Computed properties of Be8Se5O3 (Cm)

This crystal was built from BeO (P63mc) by replacing 62.5% of the O by Se in an ordered pattern.

Method
r2SCAN: meta-GGA DFT (VASP), gave the structure
HSE06: hybrid DFT (VASP), at the r2SCAN geometry
PBEsol: plane-wave DFT (VASP), relaxed for itself

Computing times, on virtual CPUs of a shared AMD EPYC server
Method | k-points | One run
r2SCAN (VASP) | 5×5×5 | 3.8 min on 2 CPUs
PBEsol (VASP) | 5×5×5 | 2.5 min on 1 CPU
TASK (VASP) | 5×5×5 | 4.6 min on 1 CPU
MS2 (VASP) | 5×5×5 | 3.8 min on 2 CPUs
HSE06 (VASP) | 3×3×3 | 5.9 min on 8 CPUs
DD-RSH-CAM (VASP) | 3×3×3 | 6.5 min on 8 CPUs
One run is the wall time to compute the 16-atom cell from scratch, at fixed geometry with those k-points, plus any analysis of its bands, orbitals and charges, which differs between methods. One run of DD-RSH-CAM (VASP) leaves out the run for its permittivity.

A machine-learned potential finds that this structure, once disturbed, distorts and gains at least 37 meV per atom. Optical values are for the mean permittivity over polarisations, from direct transitions, broadened by 0.1 eV or more, and lack excitons, local fields and phonons. They have a k-mesh of their own (8×8×8), which can leave them a few per cent off. For HSE06 they come from the transitions of r2SCAN, all moved by the difference between the direct gaps, which can jump by a few tenths of an eV where that gap changes its k-point or its bands. The onset of absorption is not the band gap. In tests on known crystals, it was typically 23% too low in PBEsol and 8% too low in r2SCAN, but 9% too high with the hybrid HSE06.

Structure
The crystal is monoclinic, Cm (No. 8), with a = 11.476 Å, b = 6.690 Å, c = 5.365 Å, β = 90.0°. Its sites are Be 2a (0.3047, 0, 0.031), 4b (0.1098, 0.246, 0.035), 2a (0.8065, 0, 0.949), 2a (0.1678, 0, 0.436), 4b (0.3999, 0.296, 0.532), 2a (0.6922, 0, 0.438); Se 2a (0.3302, 0, 0.630), 4b (0.0890, 0.252, 0.620), 4b (0.4138, 0.259, 0.125); O 2a (0.8243, 0, 0.619), 2a (0.1689, 0, 0.129), 2a (0.6803, 0, 0.120).

Properties
Property | r2SCAN | HSE06 | PBEsol
Band gap (eV) | 2.41 | 2.88 | 1.80
Formation energy (eV/atom) | −1.387 | n/a | −1.277
Volume per atom (Å³) | 12.87 | n/a | 12.66
Onset of strong absorption (10 per μm), in eV | 4.46 | 4.86 | 3.78

In r2SCAN the gap is direct in this ordered cell; the valence edge is mainly Se p. The machine-learned potential MACE-MPA-0 has no result, as it relaxes the crystal to another structure.

Stability
At 0 K, PBEsol finds it unstable, with imaginary vibration at the zone centre (down to 194i cm⁻¹).